Monoclinic ZrNbSn2S8 from first principles

The starting structure is that of SnS2 (P6_3mc), with 1/4 of the Sn replaced by Nb and 1/4 of the Sn replaced by Zr in one ordered arrangement.

Method
Structure relaxed by r2SCAN+D3(BJ) in the program VASP. Also run on that structure: the hybrid HSE06+D3(BJ) (VASP). Relaxed separately: rev-vdW-DF2 (VASP).

Computing times, on virtual CPUs of a shared Intel Xeon server
Method | k-points | One run
r2SCAN+D3(BJ) (VASP) | 5×10×3 | not given
r2SCAN+D3(BJ) (GPAW) | 5×10×3 | 6.8 min on 8 CPUs
rev-vdW-DF2 (VASP) | 5×10×3 | not given
MS0 (VASP) | 5×10×3 | not given
HSE06+D3(BJ) (VASP) | 6×10×4 | not given
One run is the wall time to compute the 12-atom cell from scratch, at fixed geometry with those k-points, plus any analysis of its bands, orbitals and charges, which differs between methods. HSE06+D3(BJ) (VASP) takes its exact exchange from every second k-point along each axis.

The formation energy's elemental references include the S8 molecule. HSE06+D3(BJ) tends to make a metal's bands too wide and its moments too large, so a GGA is often nearer to measurement. The density of states is a broadened average over interpolated bands, and can be 20% or more from the value at the Fermi level itself.

Structure
data_ZrNbSn2S8
_symmetry_space_group_name_H-M 'Pm'
_symmetry_Int_Tables_number 6
_cell_length_a 6.431
_cell_length_b 3.6
_cell_length_c 11.713
_cell_angle_alpha 90
_cell_angle_beta 90.38
_cell_angle_gamma 90
loop_
_atom_site_label
_atom_site_fract_x
_atom_site_fract_y
_atom_site_fract_z
S1 0.1699 0.5 0.2509
S2 0.331 0 0.7522
S3 0.0182 0 0.9913
S4 0.0016 0 0.5007
S5 0.6712 0 0.2508
S6 0.841 0.5 0.756
S7 0.4712 0.5 0.9978
S8 0.5012 0.5 0.5009
Zr1 0.3362 0 0.3749
Nb1 0.1576 0.5 0.8591
Sn1 0.8354 0.5 0.3763
Sn2 0.6653 0 0.8891

Properties
Formation energy (eV/atom): r2SCAN+D3(BJ) gives −0.996, rev-vdW-DF2 gives −0.911
Volume per atom (Å³): r2SCAN+D3(BJ) gives 22.60, rev-vdW-DF2 gives 22.58
Density of states within 0.4 eV of E_F (states/eV per atom): r2SCAN+D3(BJ) gives 0.21, HSE06+D3(BJ) gives 0.15, rev-vdW-DF2 gives 0.23

It has no band gap in r2SCAN+D3(BJ), and the states at the Fermi level are mainly Nb d and S p. It has none in HSE06+D3(BJ) either.